YAgGe2S4 (P2/m)

This crystal was modelled from YAgSn2S4 (P2/m) by replacing Sn by Ge.

The geometry is from r2SCAN (our DFT code, 500 eV cutoff) under symmetry constraints. Values from the hybrid HSE06 (VASP) and PBEsol (our DFT code) follow a separate relaxation.

Computing times, on virtual CPUs of a shared AMD EPYC server
Method | k-points | One run
r2SCAN (our DFT code) | 4×7×4 | 60 s on 1 CPU
PBEsol (our DFT code) | 4×7×4 | 30 s on 1 CPU
r2SCAN+rVV10+SOC (our DFT code) | 4×7×4 | 81 s on 2 CPUs
TM (VASP) | 4×7×4 | not given
RS-DDH (VASP) | 3×4×2 | not given
HSE06 (VASP) | 3×4×3 | not given
One run is the wall time to compute the 8-atom cell from scratch, at fixed geometry with those k-points, plus any analysis of its bands, orbitals and charges, which differs between methods. One run of RS-DDH (VASP) leaves out the run for its permittivity. Semilocal runs correct the energies, forces and stresses of HSE06 (VASP) for a coarse k-mesh, and a single run's time leaves them out.

A machine-learned potential finds that this structure, once disturbed, distorts and gains at least 7 meV per atom. The formation energy's elemental references include the S8 molecule. The HSE06 k-mesh is coarse, which can put its gap about 0.05 eV off.

The crystal is monoclinic (P2/m). Its primitive cell in POSCAR format:
YAgGe2S4
1.0
-2.1724 0 -6.2302
0 3.8946 0
6.832 0 0.009
S Y Ag Ge
4 1 1 2
Direct
0.2561 0 0.745
0.7439 0 0.255
0.257 0.5 0.2568
0.743 0.5 0.7432
0.5 0.5 0
0 0 0
0 0.5 0.5
0.5 0 0.5

Y has 6 S at 2.74 to 2.75 Å; Ag has 6 S at 2.79 to 2.80 Å; Ge has 6 S at 2.68 to 2.75 Å.

At 0 K, r2SCAN finds it unstable, with imaginary vibration at the zone centre (down to 82i cm⁻¹).

Property | Method and value
Band gap (eV) | r2SCAN gives 0.70, HSE06 gives 1.13, PBEsol gives 0.23
Formation energy (eV/atom) | r2SCAN gives −0.809, HSE06 gives −0.752, PBEsol gives −0.769
Volume per atom (Å³) | r2SCAN gives 20.71, HSE06 gives 20.69, PBEsol gives 19.89
Bulk modulus (GPa) | PBEsol gives 76
Harmonic-mean hole mass (m_e) | r2SCAN gives 0.26, HSE06 gives 0.26
Shear modulus (GPa) | PBEsol gives 35

In r2SCAN the gap is indirect; the valence edge is mainly S p and Ge s; the conduction edge is mainly Y d.